Pt10SnPb (Pmmm)

Pt10SnPb was derived from Pt5Sn (Cmmm) by making a 1 + 1 superlattice of Sn and Pb (010) planes.

Structure relaxed by r2SCAN in our DFT code. Also run on that structure: the hybrid HSE06 (our DFT code). Relaxed separately: the machine-learned potential PET-OMat-S.

Computing times, on virtual CPUs of a shared Intel Xeon server
Method | k-points | One run
r2SCAN (our DFT code) | 8×8×3 | 2 min on 2 CPUs
r2SCAN (VASP) | 8×8×3 | not given
MVS (VASP) | 8×8×3 | not given
r2SCAN+SOC (our DFT code) | 8×8×3 | 3.1 min on 4 CPUs
HSE06 (our DFT code) | 8×8×3 | 2.4 min on 8 CPUs
PET-OMat-S | n/a | under 1 s on 1 CPU
One run is the wall time to compute the 12-atom cell from scratch, at fixed geometry with those k-points, plus any analysis of its bands, orbitals and charges, which differs between methods.

HSE06 tends to make a metal's bands too wide and its moments too large, so a GGA is often nearer to measurement. The density of states is a broadened average over interpolated bands, and can be 20% or more from the value at the Fermi level itself. The k-mesh alone can make changes of about 3% in the density of states, so its trend here is hardly resolved.

Property | Method and value
Formation energy (eV/atom) | r2SCAN gives −0.129, PET-OMat-S gives −0.118
Volume per atom (Å³) | r2SCAN gives 16.24, PET-OMat-S gives 16.62
Bulk modulus (GPa) | PET-OMat-S gives 195
Density of states within 0.4 eV of E_F (states/eV per atom) | r2SCAN gives 0.79, HSE06 gives 0.62

It has no band gap in r2SCAN, and the states at the Fermi level are mainly Pt d. It has none in HSE06 either.

At 0 K, PET-OMat-S finds no imaginary vibration in a supercell of 48 atoms.

data_Pt10SnPb
_symmetry_space_group_name_H-M 'Pmmm'
_symmetry_Int_Tables_number 47
_cell_length_a 3.976
_cell_length_b 4.071
_cell_length_c 12.042
_cell_angle_alpha 90
_cell_angle_beta 90
_cell_angle_gamma 90
loop_
_atom_site_label
_atom_site_fract_x
_atom_site_fract_y
_atom_site_fract_z
Pb1 0.5 0.5 0
Sn1 0.5 0 0.5
Pt1 0 0 0
Pt2 0 0.5 0.5
Pt3 0 0 0.3347
Pt4 0 0.5 0.175
Pt5 0.5 0 0.1707
Pt6 0.5 0.5 0.339